Relaxed structures: Al4SnO8

The amount of Pb in Al4SnO8 was varied, by putting it in place of one Al atom (6-fold site) in cells of 39, 26 and 13 atoms. In each cell the atoms and the lattice relaxed.

Pb substituting for Al (6-fold site) in Al4SnO8 (C2/m), 8.33% Pb, spin-polarized, relaxed in PBEsol:
39
Lattice="-4.5934 5.9588 -0.022 -4.5934 -5.9588 0.022 4.5934 -0.7751 7.9476" pbc="T T T"
Sn -3.083 -0.04 0.074
Sn -4.573 5.919 0.052
O -7.647 1.201 0.737
O -4.602 1.201 0.737
O -1.531 1.177 0.722
O -3.013 -1.017 1.835
O -0.049 -1.017 1.835
O -6.125 -0.848 1.856
Al -4.572 1.95 2.336
Al -1.531 1.968 2.338
Al -3.084 -4.009 2.358
O -4.597 -3.096 2.494
O -3.059 2.863 2.472
O -1.531 -3.181 2.644
Al -4.581 -1.246 2.891
Al -3.075 4.713 2.869
Al -1.531 -1.288 2.965
O -4.363 0.619 3.533
O 1.301 0.619 3.533
O -1.531 0.671 3.627
O -1.531 4.332 4.142
O -3.062 -1.416 4.27
O -0.001 -1.416 4.27
Al -2.992 0.466 4.948
Al -0.07 0.466 4.948
Pb -1.531 -5.456 5.162
O -3.086 2.354 5.381
O 0.023 2.354 5.381
O -1.531 -3.297 5.546
Al -1.531 3.193 5.535
Al -3.12 -2.579 5.64
Al 0.058 -2.579 5.64
O -1.531 0.121 6.064
O -4.28 0.079 6.216
O 1.217 0.079 6.216
O 3.062 -1.873 7.111
O -3.067 -2.017 7.327
O 0.005 -2.017 7.327
Sn -1.531 -0.758 7.932

Pb substituting for Al (6-fold site) in Al4SnO8 (C2/m), 12.5% Pb, spin-polarized, relaxed in PBEsol:
26
Lattice="-6.1916 0.0053 0.0011 1.5531 -6.0198 0.0294 -1.5487 -0.7917 7.9833" pbc="T T T"
Sn -6.165 -0.076 0.047
Sn -1.571 -5.997 0.11
O 0.034 -4.831 0.719
O -3.122 -4.855 0.836
O -6.216 -1.073 1.805
O -3.073 -0.926 1.877
Al 0.038 -4.07 2.337
Al -3.125 -4.031 2.4
O -4.654 -3.129 2.506
O -1.529 -3.228 2.593
Al -4.663 -1.286 2.91
Al -1.53 -1.312 2.92
O -3.284 -5.384 3.588
O 0.205 -5.414 3.556
O -3.132 -1.633 4.169
O -6.151 -1.443 4.278
Al -4.637 -5.541 4.97
Pb -1.527 -5.498 5.177
O -4.68 -3.618 5.419
O -1.539 -3.325 5.61
Al -3.166 -2.689 5.614
Al -6.138 -2.588 5.67
O -5.903 -5.969 6.254
O -3.361 -5.864 6.276
O -3.155 -1.851 7.185
O -6.129 -2.05 7.371

Pb substituting for Al (6-fold site) in Al4SnO8 (C2/m), 25% Pb, relaxed in PBEsol:
13
Lattice="-3.0544 0 0 -1.5272 6.1054 -0.2708 -1.5272 1.13 -8.4623" pbc="T T T"
Sn -3.054 6.946 -8.518
O -3.054 2.167 -7.699
O -3.054 6.078 -6.705
Al -3.054 3.017 -6.119
O -4.582 3.905 -5.944
Al -4.582 5.801 -5.601
O -3.054 1.69 -4.878
O -3.054 5.652 -4.327
Pb -1.527 1.713 -3.144
O -1.527 3.886 -2.89
Al -3.054 4.891 -2.635
O -4.582 6.32 -2.161
O -3.054 4.686 -0.781
